Relaxed structures: LiAg3Br4

In LiAg3Br4, every Br atom was replaced by Cl or I. Each began in the structure of LiAg3Br4, and the atoms and the lattice relaxed within its symmetry.

LiAg3Cl4 (C2/m), held on the lattice of LiAg3Br4, relaxed in PBE (GPAW):
{"group": "C2/m", "cell": {"a": 13.56, "b": 4.085, "c": 7.1, "beta": 99.94}, "sites": [["Ag", "2a", 0, 0, 0], ["Ag", "4i", 0.2481, 0, 0.7465], ["Cl", "4i", 0.1193, 0, 0.3784], ["Cl", "4i", 0.1248, 0.5, 0.8682], ["Li", "2d", 0, 0.5, 0.5]]}
